Relaxed structures: Hf3NbAl8

One point defect at a time was put into Hf3NbAl8: Al vacancy (site 2 of 4); Nb-on-Al antisite (site 2 of 4); Hf vacancy (next to 12 Al and 4 Hf). The perfect cell has 48 atoms. Its lattice was held, and the atoms relaxed.

Hf3NbAl8 (R3m), relaxed in r2SCAN:
{"group": "R3m", "cell": {"a": 5.218, "c": 25.588}, "sites": [["Al", "3a", 0, 0, 0.186], ["Al", "3a", 0, 0, 0.6863], ["Al", "9b", 0.1668, 0.3336, 0.27], ["Al", "9b", 0.167, 0.334, 0.7692], ["Hf", "3a", 0, 0, 0.4972], ["Hf", "3a", 0, 0, 0.8737], ["Hf", "3a", 0, 0, 0.9997], ["Nb", "3a", 0, 0, 0.3741]]}

Hf3NbAl8 (R3m), relaxed in PBEsol:
{"group": "R3m", "cell": {"a": 5.201, "c": 25.506}, "sites": [["Al", "3a", 0, 0, 0.186], ["Al", "3a", 0, 0, 0.6863], ["Al", "9b", 0.1668, 0.3335, 0.2701], ["Al", "9b", 0.167, 0.334, 0.7691], ["Hf", "3a", 0, 0, 0.4973], ["Hf", "3a", 0, 0, 0.8736], ["Hf", "3a", 0, 0, 0.9997], ["Nb", "3a", 0, 0, 0.3741]]}

A neutral Al vacancy (site 2 of 4) in Hf3NbAl8 (R3m), 48-atom cell, relaxed in r2SCAN:
{"group": "R3m", "cell": {"a": 10.436, "c": 25.588}, "sites": [["Al", "3a", 0, 0, 0.3137], ["Al", "9b", 0, 0.5, 0.3136], ["Al", "9b", 0.0001, 0.5, 0.8139], ["Al", "9b", 0.0823, 0.1646, 0.7369], ["Al", "9b", 0.0835, 0.1671, 0.2309], ["Al", "9b", 0.1646, 0.0823, 0.8907], ["Al", "9b", 0.1671, 0.0835, 0.3967], ["Al", "18c", 0.0005, 0.2505, 0.5644], ["Al", "18c", 0.0834, 0.4164, 0.7298], ["Hf", "3a", 0, 0, 0.126], ["Hf", "3a", 0, 0, 0.503], ["Hf", "3a", 0, 0, 0.9986], ["Hf", "9b", 0.0054, 0.5027, 0.1264], ["Hf", "9b", 0.167, 0.3339, 0.334], ["Hf", "9b", 0.1689, 0.3379, 0.8362], ["Nb", "3a", 0, 0, 0.6268], ["Nb", "9b", 0.1671, 0.3342, 0.9589]]}

A neutral Al vacancy (site 2 of 4) in Hf3NbAl8 (R3m), 48-atom cell, relaxed in PBEsol:
{"group": "R3m", "cell": {"a": 10.401, "c": 25.506}, "sites": [["Al", "3a", 0, 0, 0.6863], ["Al", "9b", 0.0822, 0.1644, 0.1098], ["Al", "9b", 0.0836, 0.1672, 0.6034], ["Al", "9b", 0.1645, 0.0823, 0.2625], ["Al", "9b", 0.1667, 0.3334, 0.0197], ["Al", "9b", 0.1667, 0.3335, 0.5194], ["Al", "9b", 0.1672, 0.0836, 0.7689], ["Al", "18c", 0.0003, 0.2503, 0.937], ["Al", "18c", 0.0832, 0.4162, 0.1021], ["Hf", "3a", 0, 0, 0.0015], ["Hf", "3a", 0, 0, 0.497], ["Hf", "3a", 0, 0, 0.874], ["Hf", "9b", 0.0007, 0.5004, 0.9992], ["Hf", "9b", 0.0049, 0.5025, 0.4972], ["Hf", "9b", 0.1695, 0.339, 0.207], ["Nb", "3a", 0, 0, 0.3732], ["Nb", "9b", 0.0009, 0.5004, 0.3745]]}

A neutral Nb-on-Al antisite (site 2 of 4) in Hf3NbAl8 (R3m), 48-atom cell, relaxed in r2SCAN:
{"group": "R3m", "cell": {"a": 10.436, "c": 25.588}, "sites": [["Al", "3a", 0, 0, 0.3136], ["Al", "9b", 0, 0.5, 0.8139], ["Al", "9b", 0.0826, 0.1652, 0.7295], ["Al", "9b", 0.0835, 0.1669, 0.2312], ["Al", "9b", 0.1652, 0.0826, 0.8978], ["Al", "9b", 0.1667, 0.3335, 0.647], ["Al", "9b", 0.1668, 0.0834, 0.3963], ["Al", "18c", 0.0001, 0.2497, 0.0628], ["Al", "18c", 0.084, 0.4173, 0.2314], ["Hf", "3a", 0, 0, 0.0014], ["Hf", "3a", 0, 0, 0.1262], ["Hf", "3a", 0, 0, 0.5027], ["Hf", "9b", 0.0018, 0.5009, 0.9997], ["Hf", "9b", 0.0021, 0.5011, 0.5027], ["Hf", "9b", 0.1671, 0.3342, 0.4597], ["Nb", "3a", 0, 0, 0.6246], ["Nb", "3a", 0, 0, 0.8138], ["Nb", "9b", 0.1677, 0.3355, 0.9606]]}

A neutral Nb-on-Al antisite (site 2 of 4) in Hf3NbAl8 (R3m), 48-atom cell, relaxed in PBEsol:
{"group": "R3m", "cell": {"a": 10.401, "c": 25.506}, "sites": [["Al", "3a", 0, 0, 0.6864], ["Al", "9b", 0.0001, 0.5001, 0.6864], ["Al", "9b", 0.0827, 0.1653, 0.1023], ["Al", "9b", 0.0835, 0.1669, 0.6038], ["Al", "9b", 0.1653, 0.0826, 0.2705], ["Al", "9b", 0.1667, 0.3334, 0.5194], ["Al", "9b", 0.167, 0.0835, 0.7688], ["Al", "18c", 0.0002, 0.2494, 0.4351], ["Al", "18c", 0.0838, 0.4169, 0.604], ["Hf", "3a", 0, 0, 0.4973], ["Hf", "3a", 0, 0, 0.8738], ["Hf", "3a", 0, 0, 0.9987], ["Hf", "9b", 0.0012, 0.5006, 0.8735], ["Hf", "9b", 0.1676, 0.3351, 0.3336], ["Hf", "9b", 0.1679, 0.3358, 0.8308], ["Nb", "3a", 0, 0, 0.1862], ["Nb", "3a", 0, 0, 0.3754], ["Nb", "9b", 0.0021, 0.501, 0.3727]]}

A neutral Hf vacancy (next to 12 Al and 4 Hf) in Hf3NbAl8 (R3m), 48-atom cell, relaxed in r2SCAN:
{"group": "R3m", "cell": {"a": 10.436, "c": 25.588}, "sites": [["Al", "3a", 0, 0, 0.3141], ["Al", "3a", 0, 0, 0.814], ["Al", "9b", 0.0009, 0.5004, 0.3136], ["Al", "9b", 0.0832, 0.1664, 0.7297], ["Al", "9b", 0.0841, 0.1682, 0.2319], ["Al", "9b", 0.1659, 0.083, 0.3968], ["Al", "9b", 0.1665, 0.0832, 0.8975], ["Al", "9b", 0.1679, 0.3358, 0.1474], ["Al", "18c", 0.0003, 0.2519, 0.0628], ["Al", "18c", 0.0843, 0.4173, 0.2311], ["Hf", "3a", 0, 0, 0.001], ["Hf", "3a", 0, 0, 0.5028], ["Hf", "9b", 0.0002, 0.5001, 0.0003], ["Hf", "9b", 0.1667, 0.3334, 0.4597], ["Hf", "9b", 0.1681, 0.3362, 0.8356], ["Nb", "3a", 0, 0, 0.6263], ["Nb", "9b", 0.1671, 0.3342, 0.959]]}

A neutral Hf vacancy (next to 12 Al and 4 Hf) in Hf3NbAl8 (R3m), 48-atom cell, relaxed in PBEsol:
{"group": "R3m", "cell": {"a": 10.401, "c": 25.506}, "sites": [["Al", "3a", 0, 0, 0.186], ["Al", "3a", 0, 0, 0.6859], ["Al", "9b", 0.0021, 0.501, 0.1859], ["Al", "9b", 0.083, 0.166, 0.6033], ["Al", "9b", 0.0832, 0.1664, 0.1024], ["Al", "9b", 0.1664, 0.0832, 0.2704], ["Al", "9b", 0.1671, 0.3342, 0.0197], ["Al", "9b", 0.1681, 0.084, 0.7681], ["Al", "18c", 0.0004, 0.2494, 0.4355], ["Al", "18c", 0.082, 0.415, 0.6039], ["Hf", "3a", 0, 0, 0.4973], ["Hf", "3a", 0, 0, 0.9991], ["Hf", "9b", 0.0026, 0.5013, 0.4978], ["Hf", "9b", 0.1667, 0.3334, 0.207], ["Hf", "9b", 0.1668, 0.3337, 0.3329], ["Nb", "3a", 0, 0, 0.3738], ["Nb", "9b", 0.0009, 0.5005, 0.3744]]}
